Relaxed structures: K3P

In K3P, every P atom was replaced by As, Sb or Bi. Each began in the structure of K3P, and the atoms and the lattice relaxed within its symmetry.

K3As (P63/mmc), relaxed in LDA (SIESTA):
{"group": "P6_3/mmc", "cell": {"a": 5.609, "c": 9.896}, "sites": [["As", "2c", "1/3", "2/3", 0.25], ["K", "2b", 0, 0, 0.25], ["K", "4f", "1/3", "2/3", 0.5815]]}

K3Bi (P63/mmc), relaxed in LDA (SIESTA):
{"group": "P6_3/mmc", "cell": {"a": 5.965, "c": 10.533}, "sites": [["Bi", "2c", "1/3", "2/3", 0.25], ["K", "2b", 0, 0, 0.25], ["K", "4f", "1/3", "2/3", 0.5826]]}

K3As (P63/mmc), held on the lattice of K3P, relaxed in PBEsol (VASP):
{"group": "P6_3/mmc", "cell": {"a": 5.636, "c": 9.971}, "sites": [["As", "2c", "1/3", "2/3", 0.25], ["K", "2b", 0, 0, 0.25], ["K", "4f", "1/3", "2/3", 0.581]]}

K3As (P63/mmc), held on the lattice of K3P, relaxed in LDA (SIESTA):
{"group": "P6_3/mmc", "cell": {"a": 5.495, "c": 9.697}, "sites": [["As", "2c", "1/3", "2/3", 0.25], ["K", "2b", 0, 0, 0.25], ["K", "4f", "1/3", "2/3", 0.5828]]}
